Tetragonal CaOsS3 from first principles

This crystal was modelled from CaRuO3 (I4/mcm; itself made from SrRuO3 by substitution) by replacing Ru by Os, then replacing O by S.

PBE: plane-wave DFT (VASP), gave the structure
MACE-MPA-0: machine-learned potential, relaxed for itself

Computing times, on virtual CPUs of a shared server
Method | k-points | One run
PBE (VASP) | 7×7×7 | 5.4 min on 1 CPU
MACE-MPA-0 | n/a | under 1 s on 1 CPU
One run is the wall time to compute the 10-atom cell from scratch, at fixed geometry with those k-points, plus any analysis of its bands, orbitals and charges, which differs between methods.

The cell's proportions changed by 37% as it relaxed. A machine-learned potential finds that this structure, once disturbed, distorts and gains at least 56 meV per atom. The density of states is a broadened average over interpolated bands, and can be 20% or more from the value at the Fermi level itself. The formation energy's elemental references include the S8 molecule.

data_CaOsS3
_symmetry_space_group_name_H-M 'I4/mcm'
_symmetry_Int_Tables_number 140
_cell_length_a 5.895
_cell_length_b 5.895
_cell_length_c 11.038
_cell_angle_alpha 90
_cell_angle_beta 90
_cell_angle_gamma 90
loop_
_atom_site_label
_atom_site_fract_x
_atom_site_fract_y
_atom_site_fract_z
S1 0.3652 0.1348 0
S2 0 0 0.25
Ca1 0 0.5 0.25
Os1 0 0 0

At 0 K, MACE-MPA-0 finds it unstable, with imaginary vibration at the zone centre (down to 121i cm⁻¹).

Property | Method and value
Formation energy (eV/atom) | PBE gives −0.657, MACE-MPA-0 gives −0.714
Volume per atom (Å³) | PBE gives 19.18, MACE-MPA-0 gives 18.98
Bulk modulus (GPa) | MACE-MPA-0 gives 108
Density of states at E_F (states/eV per atom) | PBE gives 0.48

It has no band gap in PBE, and the states at the Fermi level are mainly Os d and S p. Local-orbital PBE in the program CP2K disagrees on the density of states at E_F, giving 0.69 states/eV per atom.